Relaxed structures: Ca2AgN

Films of Ca2AgN were cut with (001) or (110) faces. Each has the bulk's composition, and bare surfaces. Indices refer to the conventional cell of the ordered crystal (Cmcm). The in-plane lattice was held at the bulk's, and all atoms relaxed.

Ca2AgN (Cmcm), relaxed in PBEsol:
{"group": "Cmcm", "cell": {"a": 3.529, "b": 18.236, "c": 4.876}, "sites": [["Ag", "4c", 0, 0.4629, 0.25], ["Ca", "4c", 0, 0.1069, 0.25], ["Ca", "4c", 0, 0.2837, 0.25], ["N", "4c", 0, 0.3064, 0.75]]}

The (001) surface of Ca2AgN (Cmcm), 14.6 Å film, relaxed in PBEsol:
24
Lattice="3.5289 0 0 -1.7644 9.1182 0 0 0 25.1909" pbc="T T F"
Ca 0 1.96 6.47
Ca 0 5.055 6.527
Ag 0 8.322 6.524
N 1.764 3.483 6.624
Ag 1.764 0.681 8.907
N 0 5.565 8.875
Ca 1.764 7.151 8.898
Ca 1.764 3.911 8.968
Ca 0 1.946 11.39
N 1.764 3.538 11.394
Ca 0 5.179 11.377
Ag 0 8.437 11.35
Ag 1.764 0.681 13.841
Ca 1.764 3.939 13.814
N 0 5.58 13.797
Ca 1.764 7.172 13.801
Ca 0 5.207 16.223
Ca 0 1.967 16.293
N 1.764 3.554 16.316
Ag 0 8.437 16.284
N 0 5.635 18.567
Ag 1.764 0.797 18.667
Ca 1.764 4.063 18.664
Ca 1.764 7.159 18.721

The (001) surface of Ca2AgN (Cmcm), 14.6 Å film, relaxed in r2SCAN:
24
Lattice="3.5654 0 0 -1.7827 9.2074 0 0 0 25.1909" pbc="T T F"
Ca 0 1.989 6.419
Ca 0 5.095 6.481
Ag 0 8.401 6.468
N 1.783 3.518 6.578
N 0 5.622 8.849
Ag 1.783 0.687 8.874
Ca 1.783 3.963 8.939
Ca 1.783 7.212 8.871
Ag 0 8.517 11.339
Ca 0 1.977 11.38
N 1.783 3.574 11.381
Ca 0 5.219 11.368
Ca 1.783 3.988 13.823
N 0 5.633 13.81
Ca 1.783 7.231 13.811
Ag 1.783 0.691 13.852
Ca 0 1.995 16.32
N 1.783 3.586 16.342
Ca 0 5.245 16.252
Ag 0 8.52 16.317
N 0 5.689 18.613
Ag 1.783 0.806 18.723
Ca 1.783 4.112 18.71
Ca 1.783 7.218 18.771

The (110) surface of Ca2AgN (Cmcm), 10.4 Å film, relaxed in PBEsol:
24
Lattice="9.2874 0 0 0 4.8764 0 0 0 22.6529" pbc="T T F"
Ca 1.429 3.657 6.874
Ca 5.059 3.657 6.975
N 5.238 1.219 7.303
Ag 0.16 1.219 8.42
N 2.995 3.657 8.383
Ca 3.365 1.219 8.504
Ag 8.101 3.657 8.553
Ca 6.49 1.219 9.127
Ca 1.319 3.657 10.115
Ca 4.397 3.657 10.468
N 4.689 1.219 10.651
Ag 8.947 1.219 11.281
Ag 7.617 3.657 11.372
N 2.587 3.657 12.002
Ca 2.879 1.219 12.185
Ca 5.957 1.219 12.538
Ca 0.786 3.657 13.526
Ag 8.463 1.219 14.1
Ca 3.911 3.657 14.149
Ag 7.116 3.657 14.233
N 4.281 1.219 14.27
N 2.038 3.657 15.349
Ca 2.217 1.219 15.678
Ca 5.848 1.219 15.779

The (110) surface of Ca2AgN (Cmcm), 10.4 Å film, relaxed in r2SCAN:
24
Lattice="9.3784 0 0 0 4.9146 0 0 0 22.6529" pbc="T T F"
Ca 1.457 3.686 6.832
Ca 5.105 3.686 6.926
N 5.289 1.229 7.259
Ag 0.163 1.229 8.381
N 3.023 3.686 8.367
Ca 3.41 1.229 8.475
Ag 8.174 3.686 8.507
Ca 6.549 1.229 9.088
Ca 1.329 3.686 10.104
Ca 4.423 3.686 10.462
N 4.749 1.229 10.645
Ag 9.039 1.229 11.286
Ag 7.687 3.686 11.367
N 2.598 3.686 12.008
Ca 2.925 1.229 12.191
Ca 6.019 1.229 12.549
Ca 0.799 3.686 13.564
Ag 8.552 1.229 14.146
Ca 3.938 3.686 14.178
N 4.325 1.229 14.286
Ag 7.184 3.686 14.272
N 2.058 3.686 15.394
Ca 2.242 1.229 15.727
Ca 5.891 1.229 15.82
